Relaxed structures: FeB

A uniaxial stress strained FeB along [010]. Positive strain is tensile. The atoms and the rest of the lattice relaxed, so that the only stress is the imposed one.

FeB (Pnma), -2.4% uniaxial strain along [010], spin-polarized, relaxed in PBEsol (VASP):
{"group": "Pnma", "cell": {"a": 5.39, "b": 2.87, "c": 3.977}, "sites": [["B", "4c", 0.035, 0.25, 0.8783], ["Fe", "4c", 0.1782, 0.25, 0.3794]]}

FeB (Pnma), -1.2% uniaxial strain along [010], spin-polarized, relaxed in PBEsol (VASP):
{"group": "Pnma", "cell": {"a": 5.353, "b": 2.906, "c": 3.968}, "sites": [["B", "4c", 0.035, 0.25, 0.8788], ["Fe", "4c", 0.178, 0.25, 0.379]]}

FeB (Pnma), +1.2% uniaxial strain along [010], spin-polarized, relaxed in PBEsol (VASP):
{"group": "Pnma", "cell": {"a": 5.275, "b": 2.976, "c": 3.949}, "sites": [["B", "4c", 0.0352, 0.25, 0.8792], ["Fe", "4c", 0.1775, 0.25, 0.378]]}

FeB (Pnma), +2.4% uniaxial strain along [010], spin-polarized, relaxed in PBEsol (VASP):
{"group": "Pnma", "cell": {"a": 5.231, "b": 3.011, "c": 3.939}, "sites": [["B", "4c", 0.0355, 0.25, 0.8788], ["Fe", "4c", 0.1772, 0.25, 0.3772]]}

FeB (Pnma), +2.4% uniaxial strain along [010], other dimensions held, spin-polarized, relaxed in PBEsol (VASP):
{"group": "Pnma", "cell": {"a": 5.315, "b": 3.011, "c": 3.958}, "sites": [["B", "4c", 0.0351, 0.25, 0.8797], ["Fe", "4c", 0.1779, 0.25, 0.3782]]}
